Relaxed structures: MoReS6

Hydrostatic pressure was applied to MoReS6. The atoms and the lattice relaxed at each pressure.

MoReS6 (P4/m), at 2 GPa, relaxed in PBEsol (VASP):
{"group": "P4/m", "cell": {"a": 5.922, "c": 4.542}, "sites": [["Mo", "1d", 0.5, 0.5, 0.5], ["Re", "1b", 0, 0, 0.5], ["S", "1a", 0, 0, 0], ["S", "1c", 0.5, 0.5, 0], ["S", "4k", 0.1254, 0.6251, 0.5]]}

MoReS6 (P4/m), at 4 GPa, relaxed in PBEsol (VASP):
{"group": "P4/m", "cell": {"a": 5.893, "c": 4.521}, "sites": [["Mo", "1d", 0.5, 0.5, 0.5], ["Re", "1b", 0, 0, 0.5], ["S", "1a", 0, 0, 0], ["S", "1c", 0.5, 0.5, 0], ["S", "4k", 0.1252, 0.6248, 0.5]]}

MoReS6 (P4/m), at 6 GPa, relaxed in PBEsol (VASP):
{"group": "P4/m", "cell": {"a": 5.867, "c": 4.5}, "sites": [["Mo", "1d", 0.5, 0.5, 0.5], ["Re", "1b", 0, 0, 0.5], ["S", "1a", 0, 0, 0], ["S", "1c", 0.5, 0.5, 0], ["S", "4k", 0.1251, 0.6245, 0.5]]}

MoReS6 (P4/m), at 8 GPa, relaxed in PBEsol (VASP):
{"group": "P4/m", "cell": {"a": 5.842, "c": 4.481}, "sites": [["Mo", "1d", 0.5, 0.5, 0.5], ["Re", "1b", 0, 0, 0.5], ["S", "1a", 0, 0, 0], ["S", "1c", 0.5, 0.5, 0], ["S", "4k", 0.125, 0.6243, 0.5]]}
